Relaxed structures: La3Rh2C2N3

In La3Rh2C2N3, one C atom in 10 was replaced by O or Si. All runs used one cell of 50 atoms, in which the atoms and the lattice relaxed.

La3Rh2C2N3 (I4/mmm), relaxed in r2SCAN:
{"group": "I4/mmm", "cell": {"a": 3.788, "c": 20.303}, "sites": [["C", "4e", 0, 0, 0.192], ["La", "2a", 0, 0, 0], ["La", "4e", 0, 0, 0.3727], ["N", "2b", 0, 0, 0.5], ["N", "4e", 0, 0, 0.1249], ["Rh", "4d", 0, 0.5, 0.25]]}

La3Rh2C2N3 (I4/mmm), relaxed in PBEsol:
{"group": "I4/mmm", "cell": {"a": 3.753, "c": 20.111}, "sites": [["C", "4e", 0, 0, 0.1927], ["La", "2a", 0, 0, 0], ["La", "4e", 0, 0, 0.3735], ["N", "2b", 0, 0, 0.5], ["N", "4e", 0, 0, 0.1249], ["Rh", "4d", 0, 0.5, 0.25]]}

La3Rh2C2N3 (I4/mmm), relaxed in r2SCAN+D3(BJ):
{"group": "I4/mmm", "cell": {"a": 3.772, "c": 20.232}, "sites": [["C", "4e", 0, 0, 0.192], ["La", "2a", 0, 0, 0], ["La", "4e", 0, 0, 0.3728], ["N", "2b", 0, 0, 0.5], ["N", "4e", 0, 0, 0.1247], ["Rh", "4d", 0, 0.5, 0.25]]}

O substituting for C in La3Rh2C2N3 (I4/mmm), 1 in 10, relaxed in r2SCAN:
{"group": "I4", "cell": {"a": 8.485, "c": 20.434}, "sites": [["C", "2a", 0, 0, 0.4022], ["C", "8c", 0.0979, 0.3015, 0.2942], ["C", "8c", 0.0984, 0.2914, 0.9098], ["La", "2a", 0, 0, 0.2279], ["La", "2a", 0, 0, 0.591], ["La", "2a", 0, 0, 0.9782], ["La", "8c", 0.0963, 0.2878, 0.7276], ["La", "8c", 0.0975, 0.3015, 0.1018], ["La", "8c", 0.0979, 0.3017, 0.4722], ["N", "2a", 0, 0, 0.1032], ["N", "2a", 0, 0, 0.4687], ["N", "2a", 0, 0, 0.6985], ["N", "8c", 0.1015, 0.303, 0.2273], ["N", "8c", 0.1018, 0.3045, 0.9763], ["N", "8c", 0.1018, 0.3071, 0.5994], ["O", "2a", 0, 0, 0.767], ["Rh", "4b", 0, 0.5, 0.3461], ["Rh", "8c", 0.0996, 0.7998, 0.348], ["Rh", "8c", 0.1032, 0.7924, 0.8611]]}

O substituting for C in La3Rh2C2N3 (I4/mmm), 1 in 10, relaxed in PBEsol:
{"group": "I4", "cell": {"a": 8.411, "c": 20.204}, "sites": [["C", "2a", 0, 0, 0.401], ["C", "8c", 0.0975, 0.2941, 0.9084], ["C", "8c", 0.1, 0.3018, 0.2956], ["La", "2a", 0, 0, 0.2273], ["La", "2a", 0, 0, 0.5906], ["La", "2a", 0, 0, 0.9784], ["La", "8c", 0.0962, 0.2886, 0.7268], ["La", "8c", 0.0977, 0.3011, 0.1017], ["La", "8c", 0.0991, 0.3012, 0.4733], ["N", "2a", 0, 0, 0.1029], ["N", "2a", 0, 0, 0.4684], ["N", "2a", 0, 0, 0.6987], ["N", "8c", 0.1011, 0.3031, 0.2278], ["N", "8c", 0.1012, 0.3043, 0.9761], ["N", "8c", 0.1022, 0.3071, 0.5997], ["O", "2a", 0, 0, 0.7671], ["Rh", "4b", 0, 0.5, 0.3484], ["Rh", "8c", 0.098, 0.799, 0.3484], ["Rh", "8c", 0.1043, 0.7936, 0.8594]]}

O substituting for C in La3Rh2C2N3 (I4/mmm), 1 in 10, relaxed in r2SCAN+D3(BJ):
{"group": "I4", "cell": {"a": 8.45, "c": 20.358}, "sites": [["C", "2a", 0, 0, 0.4022], ["C", "8c", 0.0984, 0.2924, 0.9096], ["C", "8c", 0.0985, 0.3015, 0.2943], ["La", "2a", 0, 0, 0.2277], ["La", "2a", 0, 0, 0.5909], ["La", "2a", 0, 0, 0.9783], ["La", "8c", 0.0963, 0.2881, 0.7275], ["La", "8c", 0.0978, 0.3015, 0.1017], ["La", "8c", 0.0983, 0.3015, 0.4724], ["N", "2a", 0, 0, 0.103], ["N", "2a", 0, 0, 0.4689], ["N", "2a", 0, 0, 0.6987], ["N", "8c", 0.1014, 0.303, 0.2271], ["N", "8c", 0.1018, 0.3045, 0.9765], ["N", "8c", 0.1019, 0.3067, 0.5995], ["O", "2a", 0, 0, 0.7674], ["Rh", "4b", 0, 0.5, 0.3467], ["Rh", "8c", 0.0994, 0.7996, 0.3481], ["Rh", "8c", 0.1031, 0.7929, 0.8607]]}

Si substituting for C in La3Rh2C2N3 (I4/mmm), 1 in 10, relaxed in r2SCAN:
{"group": "I4", "cell": {"a": 8.508, "c": 20.448}, "sites": [["C", "2a", 0, 0, 0.4049], ["C", "8c", 0.0986, 0.299, 0.2917], ["C", "8c", 0.0991, 0.3028, 0.9098], ["La", "2a", 0, 0, 0.2276], ["La", "2a", 0, 0, 0.5967], ["La", "2a", 0, 0, 0.9722], ["La", "8c", 0.0982, 0.2993, 0.4735], ["La", "8c", 0.099, 0.299, 0.0998], ["La", "8c", 0.0998, 0.3021, 0.7254], ["N", "2a", 0, 0, 0.0999], ["N", "2a", 0, 0, 0.4718], ["N", "2a", 0, 0, 0.7129], ["N", "8c", 0.0999, 0.2993, 0.225], ["N", "8c", 0.1006, 0.302, 0.9764], ["N", "8c", 0.1008, 0.3026, 0.5995], ["Rh", "4b", 0, 0.5, 0.3515], ["Rh", "8c", 0.0957, 0.7992, 0.3491], ["Rh", "8c", 0.1079, 0.7921, 0.8534], ["Si", "2a", 0, 0, 0.7973]]}

Si substituting for C in La3Rh2C2N3 (I4/mmm), 1 in 10, relaxed in PBEsol:
{"group": "I4", "cell": {"a": 8.43, "c": 20.27}, "sites": [["C", "2a", 0, 0, 0.4039], ["C", "8c", 0.099, 0.2994, 0.2927], ["C", "8c", 0.0991, 0.302, 0.909], ["La", "2a", 0, 0, 0.2267], ["La", "2a", 0, 0, 0.5957], ["La", "2a", 0, 0, 0.9737], ["La", "8c", 0.0981, 0.2995, 0.4742], ["La", "8c", 0.0992, 0.2992, 0.0999], ["La", "8c", 0.0999, 0.3019, 0.7245], ["N", "2a", 0, 0, 0.1002], ["N", "2a", 0, 0, 0.4713], ["N", "2a", 0, 0, 0.7116], ["N", "8c", 0.1004, 0.2993, 0.2253], ["N", "8c", 0.1006, 0.3023, 0.9764], ["N", "8c", 0.1008, 0.3026, 0.5995], ["Rh", "4b", 0, 0.5, 0.3509], ["Rh", "8c", 0.0963, 0.7993, 0.3491], ["Rh", "8c", 0.1071, 0.7921, 0.8541], ["Si", "2a", 0, 0, 0.7965]]}

Si substituting for C in La3Rh2C2N3 (I4/mmm), 1 in 10, relaxed in r2SCAN+D3(BJ):
{"group": "I4", "cell": {"a": 8.474, "c": 20.381}, "sites": [["C", "2a", 0, 0, 0.4048], ["C", "8c", 0.0986, 0.2993, 0.2917], ["C", "8c", 0.0993, 0.3023, 0.9097], ["La", "2a", 0, 0, 0.2274], ["La", "2a", 0, 0, 0.5965], ["La", "2a", 0, 0, 0.9726], ["La", "8c", 0.098, 0.2995, 0.4737], ["La", "8c", 0.0992, 0.299, 0.0998], ["La", "8c", 0.0999, 0.3021, 0.7251], ["N", "2a", 0, 0, 0.1], ["N", "2a", 0, 0, 0.4718], ["N", "2a", 0, 0, 0.7127], ["N", "8c", 0.1001, 0.2992, 0.2249], ["N", "8c", 0.1006, 0.302, 0.9765], ["N", "8c", 0.1008, 0.3025, 0.5994], ["Rh", "4b", 0, 0.5, 0.3511], ["Rh", "8c", 0.0961, 0.7993, 0.3491], ["Rh", "8c", 0.1074, 0.7921, 0.8536], ["Si", "2a", 0, 0, 0.7972]]}
